In7Bi2 (P-31m)

The starting structure is a calculated one from the Alexandria database (agm005532441).

Structure relaxed by r2SCAN in our DFT code. Relaxed separately: PBEsol (GPAW) and the machine-learned potential PET-MAD-S 1.6.

Computing times, on virtual CPUs of a shared AMD EPYC server
Method | k-points | One run
r2SCAN (our DFT code) | 7×7×4 | 68 s on 1 CPU
r2SCAN (VASP) | 7×7×4 | not given
PBEsol (GPAW) | 7×7×4 | not given
HLE17 (VASP) | 7×7×4 | not given
SCAN (VASP) | 7×7×4 | not given
HSE06 (our DFT code) | 7×7×4 | 2.9 min on 8 CPUs
PET-MAD-S 1.6 | n/a | under 1 s on 1 CPU
One run is the wall time to compute the 9-atom cell from scratch, at fixed geometry with those k-points, plus any analysis of its bands, orbitals and charges, which differs between methods.

A machine-learned potential finds that this structure, once disturbed, distorts and gains at least 8 meV per atom. The density of states is a broadened average over interpolated bands, and can be 20% or more from the value at the Fermi level itself.

Property | Method and value
Formation energy (eV/atom) | r2SCAN gives 0.063, PBEsol gives 0.029, PET-MAD-S 1.6 gives 0.049
Volume per atom (Å³) | r2SCAN gives 27.93, PBEsol gives 26.77, PET-MAD-S 1.6 gives 27.71
Density of states at E_F (states/eV per atom) | r2SCAN gives 0.47, PBEsol gives 0.47

It has no band gap in r2SCAN, and the states at the Fermi level are mainly In p, Bi p and In s. It has none in HSE06 either. With 9×9×6 k-points in place of 7×7×4, r2SCAN gives a density of states at E_F of 0.51 states/eV per atom.

At 0 K, PET-MAD-S 1.6 finds almost no stiffness against one strain. In r2SCAN it is unstable against its elements.

The crystal is trigonal, P-31m (No. 162), with a = 5.961 Å, c = 8.171 Å. Its sites are In 1a (0, 0, 0), 6k (0, 0.3317, 0.339); Bi 2c (1/3, 2/3, 0).